Hf3Mo3CN5 (P2/m)

This crystal was derived from Hf3Zr3CN5 (P2/m; itself made from HfN by substitution) by replacing Zr by Mo.

Quantum ESPRESSO relaxed the cell in PBEsol, with GBRV 1.5 ultrasoft PBEsol pseudopotentials, cutoffs of 50 Ry for the orbitals and 400 Ry for the density, and Gaussian smearing of 0.1 eV. A copy was also relaxed with the machine-learned potential PET-MAD-S 1.6.

Computing times, on virtual CPUs of a shared server
Method | k-points | One run
PBEsol (Quantum ESPRESSO) | 6×11×4 | 3 min on 8 CPUs
r2SCAN+rVV10 (VASP) | 6×11×4 | not given
PET-MAD-S 1.6 | n/a | under 1 s on 1 CPU
One run is the wall time to compute the 12-atom cell from scratch, at fixed geometry with those k-points, plus any analysis of its bands, orbitals and charges, which differs between methods.

A machine-learned potential finds that this structure, once disturbed, distorts and gains at least 16 meV per atom. The formation energy's elemental references include diamond-cubic C. The density of states is a broadened average over interpolated bands, and can be 20% or more from the value at the Fermi level itself.

{"space_group": "P2/m (No. 10)", "abc_angstrom": [5.386, 3.123, 7.682], "angles": [90, 91.04, 90], "sites": [["C", "1h", 0.5, 0.5, 0.5], ["N", "1c", 0, 0, 0.5], ["N", "2m", 0.3416, 0, 0.1619], ["N", "2n", 0.1623, 0.5, 0.8325], ["Mo", "2n", 0.196, 0.5, 0.3207], ["Mo", "1a", 0, 0, 0], ["Hf", "2m", 0.3172, 0, 0.6604], ["Hf", "1e", 0.5, 0.5, 0]]}

At 0 K, PET-MAD-S 1.6 finds it unstable, with imaginary vibration at the zone centre (down to 228i cm⁻¹).

Property | Method and value
Formation energy (eV/atom) | PBEsol gives −1.058, PET-MAD-S 1.6 gives −1.001
Volume per atom (Å³) | PBEsol gives 10.77, PET-MAD-S 1.6 gives 10.98
Bulk modulus (GPa) | PET-MAD-S 1.6 gives 251
Density of states within 0.4 eV of E_F (states/eV per atom) | PBEsol gives 0.39

It has no band gap in PBEsol, and the states at the Fermi level are mainly Mo d.